Crystal record: Sr4Si3GeF4 (Pm)

This crystal was derived from SrGeF (R-3m) by replacing 75% of the Ge by Si in an ordered pattern.

Method
VASP relaxed the cell in HSE06, with PBE PAW potentials (F, Si, Ge_d, Sr_sv), a 520 eV cutoff, Gaussian smearing of 0.02 eV, 25% exact exchange screened at 0.2 1/Å, and energies, forces and stresses corrected to twice the k-points along each axis by r2SCAN's change. That geometry also served for G0W0@r2SCAN (VASP). A copy was also relaxed with r2SCAN (VASP).

Computing times, on virtual CPUs of a shared Intel Xeon server
Method | k-points | One run
HSE06 (VASP) | 4×3×2 | 6.3 min on 16 CPUs
r2SCAN (VASP) | 7×4×3 | 4.9 min on 4 CPUs
TASK (VASP) | 7×4×3 | 7.2 min on 2 CPUs
HSEsol (VASP) | 4×2×2 | 2.5 min on 12 CPUs
G0W0@r2SCAN (VASP) | 4×2×2 | 9.8 min on 16 CPUs
One run is the wall time to compute the 12-atom cell from scratch, at fixed geometry with those k-points, plus any analysis of its bands, orbitals and charges, which differs between methods. Semilocal runs correct the energies, forces and stresses of HSE06 (VASP) for a coarse k-mesh, and a single run's time leaves them out.

The G0W0@r2SCAN gap is rough, as its basis and k-mesh aren't fully converged. The HSE06 k-mesh is coarse, which can put its gap about 0.05 eV off.

Structure
Monoclinic, Pm (No. 6), with a = 6.953 Å, b = 4.013 Å, c = 9.054 Å, β = 104.8°
F 1b (0.302, 1/2, 0.406), 1a (0.802, 0, 0.406), 1a (0.197, 0, 0.593), 1b (0.698, 1/2, 0.593)
Si 1a (0.645, 0, 0.948), 1b (0.154, 1/2, 0.949), 1a (0.350, 0, 0.049)
Ge 1b (0.851, 1/2, 0.054)
Sr 1b (0.399, 1/2, 0.697), 1a (0.900, 0, 0.699), 1a (0.102, 0, 0.304), 1b (0.600, 1/2, 0.303)

Properties
Method | Band gap (eV) | Formation energy (eV/atom) | Volume per atom (Å³) | Harmonic-mean electron mass (m_e)
HSE06 | 0.93 | −2.199 | 20.35 | n/a
G0W0@r2SCAN | 1.19 | n/a | n/a | n/a
r2SCAN | 0.57 | −2.318 | 20.29 | 0.290

In HSE06 the gap is indirect.

Stability
At 0 K, the machine-learned potential PET-MAD-S 1.6+D3(BJ) finds no imaginary vibration in a supercell of 48 atoms.